Crystal record: Sc8As4SbPSe2 (C2/m)

This crystal was derived from Sc4As2PSe (P2/m) by replacing 50% of the P by Sb in an ordered pattern.

VASP relaxed the cell in r2SCAN, with PBE PAW potentials (P, Sc_sv, As, Se, Sb), a 450 eV cutoff, Gaussian smearing of 0.1 eV. A copy was also relaxed with PBEsol (VASP) and the machine-learned potential PET-MAD-S 1.6.

Computing times, on virtual CPUs of a shared Intel Xeon server
Method | k-points | One run
r2SCAN (VASP) | 5×5×5 | not given
r2SCAN (GPAW) | 5×5×5 | 2.2 h on 8 CPUs
PBEsol (VASP) | 5×5×5 | not given
v2-sregTM (VASP) | 5×5×5 | not given
PET-MAD-S 1.6 | n/a | under 1 s on 1 CPU
One run is the wall time to compute the 16-atom cell from scratch, at fixed geometry with those k-points, plus any analysis of its bands, orbitals and charges, which differs between methods.

The formation energy's elemental references include orthorhombic P. The density of states is a broadened average over interpolated bands, and can be 20% or more from the value at the Fermi level itself.

data_Sc8As4SbPSe2
_symmetry_space_group_name_H-M 'C2/m'
_symmetry_Int_Tables_number 12
_cell_length_a 13.5
_cell_length_b 7.8
_cell_length_c 7.796
_cell_angle_alpha 90
_cell_angle_beta 125.25
_cell_angle_gamma 90
loop_
_atom_site_label
_atom_site_fract_x
_atom_site_fract_y
_atom_site_fract_z
Sb1 0 0.5 0.5
P1 0 0 0.5
Sc1 0.4966 0.2595 0.2431
Sc2 0.2431 0 0.235
Sc3 0.753 0 0.245
As1 0.25 0.25 0
As2 0 0 0
As3 0 0.5 0
Se1 0.25 0.25 0.5

At 0 K, PET-MAD-S 1.6 finds no imaginary vibration at the zone centre. Its r2SCAN energy of mixing from Sc4As2PSe and Sc4As2SbSe in the P2/m structure is +10 meV/atom.

Property | r2SCAN | PBEsol | PET-MAD-S 1.6
Formation energy (eV/atom) | −1.639 | −1.460 | −1.629
Volume per atom (Å³) | 20.95 | 20.19 | 20.92
Bulk modulus (GPa) | n/a | n/a | 82
Density of states within 0.4 eV of E_F (states/eV per atom) | 0.30 | 0.30 | n/a

It has no band gap in r2SCAN, and the states at the Fermi level are mainly Sc d.